Tetragonal LuTi2InC from first principles

LuTi2InC was built from ScTi2InC (P4/mmm) by replacing Sc by Lu.

The geometry is from r2SCAN (our DFT code, 500 eV cutoff) under symmetry constraints. Values from the hybrid HSE06 (our DFT code), PBEsol (our DFT code) and the machine-learned potential PET-OMat-S follow a separate relaxation.

Computing times, on virtual CPUs of a shared AMD EPYC server
Method | k-points | One run
r2SCAN (our DFT code) | 8×8×8 | 33 s on 1 CPU
PBEsol (our DFT code) | 8×8×8 | 22 s on 1 CPU
SCAN (VASP) | 8×8×8 | not given
HSE06 (our DFT code) | 7×7×7 | 29 s on 4 CPUs
PET-OMat-S | n/a | under 1 s on 1 CPU
PBEsol+DMFT (w2dynamics) | 12×12×10 | not given
One run is the wall time to compute the 5-atom cell from scratch, at fixed geometry with those k-points, plus any analysis of its bands, orbitals and charges, which differs between methods. DMFT's k-points and times are for primitive cells, which can have fewer atoms, and one run covers its bands and all the iterations of its loop.

The formation energy's elemental references include diamond-cubic C. HSE06 tends to make a metal's bands too wide and its moments too large, so a GGA is often nearer to measurement. The density of states is a broadened average over interpolated bands, and can be 20% or more from the value at the Fermi level itself.

Formation energy (eV/atom): r2SCAN gives −0.614, HSE06 gives −0.548, PBEsol gives −0.544, PET-OMat-S gives −0.510
Volume per atom (Å³): r2SCAN gives 17.11, HSE06 gives 17.03, PBEsol gives 16.69, PET-OMat-S gives 17.40
Bulk modulus (GPa): HSE06 gives 133, PBEsol gives 131, PET-OMat-S gives 120
Density of states at E_F (states/eV per atom): r2SCAN gives 0.69, HSE06 gives 0.50, PBEsol gives 0.72
Shear modulus (GPa): HSE06 gives 98, PBEsol gives 94, PET-OMat-S gives 85
Debye temperature from elasticity (K): HSE06 gives 455, PBEsol gives 444, PET-OMat-S gives 425

It has no band gap in r2SCAN, and the states at the Fermi level are mainly Ti d. It has none in HSE06 either. Dynamical mean-field theory (PBEsol+DMFT in w2dynamics; U = 3.7 eV and J = 0.57 eV on Ti d; no 4f states) describes the paramagnet at 600 K. Such results depend on U and J. The paramagnet is a Fermi liquid. It has a mass enhancement of 1.3 and no large unscreened d moment.

At 0 K, r2SCAN finds no imaginary vibration at the zone centre, though PET-OMat-S finds it unstable, with imaginary vibration in a supercell of 40 atoms (down to 48i cm⁻¹).

The crystal is tetragonal (P4/mmm). Its primitive cell in extended XYZ format, in Å:
5
Lattice="4.2966 0 0 0 4.2966 0 0 0 4.6345" pbc="T T T"
C 0 0 2.317
Lu 0 0 0
Ti 0 2.148 2.317
Ti 2.148 0 2.317
In 2.148 2.148 0